Relaxed structures: Mn3S2Se

Films of Mn3S2Se with (010) faces were cut to different thicknesses. Each has the bulk's composition, and bare surfaces. The in-plane lattice was held at the bulk's, and all atoms relaxed.

The (010) surface of Mn3S2Se (Immm), 4.9 Å film, spin-polarized, relaxed in LDA (Quantum ESPRESSO):
12
Lattice="10.408 0 0 0 3.4631 0 0 0 15.4457" pbc="T T F"
Se 0 0 6.219
S 3.509 0 6.343
S 6.899 0 6.343
Mn 1.886 1.732 6.771
Mn 5.204 1.732 6.755
Mn 8.522 1.732 6.771
Mn 0 0 8.691
Mn 3.318 0 8.674
Mn 7.09 0 8.674
S 1.695 1.732 9.103
S 8.713 1.732 9.103
Se 5.204 1.732 9.227

The (010) surface of Mn3S2Se (Immm), 7.3 Å film, spin-polarized, relaxed in LDA (Quantum ESPRESSO):
18
Lattice="10.408 0 0 0 3.4631 0 0 0 17.8914" pbc="T T F"
Se 0 0 6.435
S 3.472 0 6.565
S 6.936 0 6.565
Mn 5.204 1.732 6.553
Mn 1.896 1.732 6.776
Mn 8.512 1.732 6.776
Mn 0 0 8.946
Mn 3.228 0 8.946
Mn 7.18 0 8.946
S 1.655 1.732 8.946
Se 5.204 1.732 8.946
S 8.753 1.732 8.946
Mn 1.896 1.732 11.115
Mn 8.512 1.732 11.115
S 3.472 0 11.327
S 6.936 0 11.327
Mn 5.204 1.732 11.339
Se 0 0 11.456

The (010) surface of Mn3S2Se (Immm), 9.8 Å film, spin-polarized, relaxed in LDA (Quantum ESPRESSO):
24
Lattice="10.408 0 0 0 3.4631 0 0 0 20.337" pbc="T T F"
Se 0 0 6.25
S 3.499 0 6.482
S 6.909 0 6.482
Mn 5.204 1.732 6.607
Mn 1.856 1.732 6.815
Mn 8.552 1.732 6.815
Mn 0 0 8.708
Mn 3.255 0 8.832
Mn 7.153 0 8.832
S 1.686 1.732 9.144
Se 5.204 1.732 9.067
S 8.722 1.732 9.144
S 3.518 0 11.193
S 6.89 0 11.193
Se 0 0 11.27
Mn 1.949 1.732 11.505
Mn 8.459 1.732 11.505
Mn 5.204 1.732 11.629
Mn 3.348 0 13.522
Mn 7.06 0 13.522
Mn 0 0 13.73
S 1.705 1.732 13.855
S 8.703 1.732 13.855
Se 5.204 1.732 14.087
